Computed properties of KScHf2O6 (Imm2)

The starting structure is that of SrSnO3 (Imma), with Sr replaced by equal parts of K and Sc and Sn replaced by Hf in one ordered arrangement.

Our DFT code relaxed the cell in HSE06, with our DFT code's soft PAW datasets, plane waves to 420 eV, Gaussian smearing of 0.02 eV. A copy was also relaxed with r2SCAN (our DFT code) and the machine-learned potential SevenNet-0.

Computing times, on virtual CPUs of a shared AMD EPYC server
Method | k-points | One run
HSE06 (our DFT code) | 6×6×6 | 1.7 min on 4 CPUs
HSE06 (VASP) | 3×3×3 | not given
r2SCAN (our DFT code) | 6×6×6 | 80 s on 1 CPU
revTPSS (VASP) | 6×6×6 | not given
r2SCAN-L (VASP) | 6×6×6 | not given
DD-r2SCANH (our DFT code) | 3×3×3 | 70 s on 1 CPU
HSE06+BSE (VASP) | 6×6×6 | not given
SevenNet-0 | n/a | under 1 s on 1 CPU
One run is the wall time to compute the 10-atom cell from scratch, at fixed geometry with those k-points, plus any analysis of its bands, orbitals and charges, which differs between methods. One run of DD-r2SCANH (our DFT code) leaves out the run for its permittivity. Semilocal runs correct the energies, forces and stresses of HSE06 (VASP) for a coarse k-mesh, and a single run's time leaves them out. The time of a method with +BSE in its name includes its semilocal bands and screening, but not the run whose gap it borrows.

The crystal is orthorhombic (Imm2). Its primitive cell in extended XYZ format, in Å:
10
Lattice="-2.9249 3.9346 2.7677 2.9249 -3.9346 2.7677 2.9249 3.9346 -2.7677" pbc="T T T"
O 4.585 1.453 1.18
O 1.265 -1.453 1.18
O 4.585 -1.453 1.18
O 1.265 1.453 1.18
O 0 0 3.733
O 0 3.935 2.377
K 2.925 0 2.711
Sc 0 0 0.267
Hf 2.925 1.945 0.016
Hf 0 1.99 2.784

K has 5 O at 2.43 to 2.69 Å; Hf has 6 O at 1.99 to 2.20 Å; Sc has 5 O at 2.07 to 2.13 Å.

Property | HSE06 | r2SCAN | SevenNet-0
Band gap (eV) | 5.56 | 4.41 | n/a
Formation energy (eV/atom) | −3.270 | −3.435 | −3.232
Volume per atom (Å³) | 12.74 | 12.73 | 12.92
Harmonic-mean electron mass (m_e) | n/a | 1.621 | n/a
Harmonic-mean hole mass (m_e) | n/a | 1.13 | n/a
Highest TO phonon at Γ (cm⁻¹) | n/a | n/a | 778

In HSE06 the gap is indirect; the valence edge is mainly O p. Excitons were added by the Bethe-Salpeter equation (HSE06+BSE, in VASP), on r2SCAN bands moved rigidly to the gap of HSE06. In tests, such excitons' binding energies lay 10 to 90% above those of published calculations. The ions are held still. In a polar crystal their screening weakens the real binding, at times severalfold if it is well under 1 eV. The equation's k-mesh and limited bands can put its refractive index 5% off, or 10% near the absorption edge. HSE06's gap is often 1 to 3 eV too narrow in a wide-gap crystal, and about 1 eV in a thin film, which puts the excitons too low by as much, and an index up to 15% too high. In HSE06+BSE, the lowest direct exciton's binding energy is 0.76 eV, the lowest bright exciton's energy is 5.06 eV and the mean refractive index at 589 nm is 2.08. The binding energy counts from the smallest direct gap, and that exciton is dark or weak.

At 0 K, PBEsol in our DFT code finds it unstable, with imaginary vibration at the zone centre (down to 72i cm⁻¹).